Relaxed structures: YIn

In YIn, every In atom was replaced by Ag, Cd or Tl. Each began in the structure of YIn, and the atoms and the lattice relaxed within its symmetry.

YIn (Pm-3m), relaxed in PBEsol (VASP):
{"group": "Pm-3m", "cell": {"a": 3.705}, "sites": [["In", "1a", 0, 0, 0], ["Y", "1b", 0.5, 0.5, 0.5]]}

YIn (Pm-3m), relaxed in LDA (GPAW):
{"group": "Pm-3m", "cell": {"a": 3.657}, "sites": [["In", "1a", 0, 0, 0], ["Y", "1b", 0.5, 0.5, 0.5]]}

YIn (Pm-3m), relaxed in r2SCAN+rVV10 (VASP):
{"group": "Pm-3m", "cell": {"a": 3.739}, "sites": [["In", "1a", 0, 0, 0], ["Y", "1b", 0.5, 0.5, 0.5]]}

YAg (Pm-3m), relaxed in LDA (GPAW):
{"group": "Pm-3m", "cell": {"a": 3.539}, "sites": [["Ag", "1a", 0, 0, 0], ["Y", "1b", 0.5, 0.5, 0.5]]}

YAg (Pm-3m), relaxed in r2SCAN+rVV10 (VASP):
{"group": "Pm-3m", "cell": {"a": 3.612}, "sites": [["Ag", "1a", 0, 0, 0], ["Y", "1b", 0.5, 0.5, 0.5]]}

YCd (Pm-3m), relaxed in r2SCAN+rVV10 (VASP):
{"group": "Pm-3m", "cell": {"a": 3.72}, "sites": [["Cd", "1a", 0, 0, 0], ["Y", "1b", 0.5, 0.5, 0.5]]}

YTl (Pm-3m), relaxed in LDA (GPAW):
{"group": "Pm-3m", "cell": {"a": 3.687}, "sites": [["Tl", "1a", 0, 0, 0], ["Y", "1b", 0.5, 0.5, 0.5]]}

YTl (Pm-3m), relaxed in r2SCAN+rVV10 (VASP):
{"group": "Pm-3m", "cell": {"a": 3.768}, "sites": [["Tl", "1a", 0, 0, 0], ["Y", "1b", 0.5, 0.5, 0.5]]}

YAg (Pm-3m), held on the lattice of YIn, relaxed in PBEsol (VASP):
{"group": "Pm-3m", "cell": {"a": 3.705}, "sites": [["Ag", "1a", 0, 0, 0], ["Y", "1b", 0.5, 0.5, 0.5]]}

YAg (Pm-3m), held on the lattice of YIn, relaxed in LDA (GPAW):
{"group": "Pm-3m", "cell": {"a": 3.657}, "sites": [["Ag", "1a", 0, 0, 0], ["Y", "1b", 0.5, 0.5, 0.5]]}

YAg (Pm-3m), held on the lattice of YIn, relaxed in r2SCAN+rVV10 (VASP):
{"group": "Pm-3m", "cell": {"a": 3.739}, "sites": [["Ag", "1a", 0, 0, 0], ["Y", "1b", 0.5, 0.5, 0.5]]}
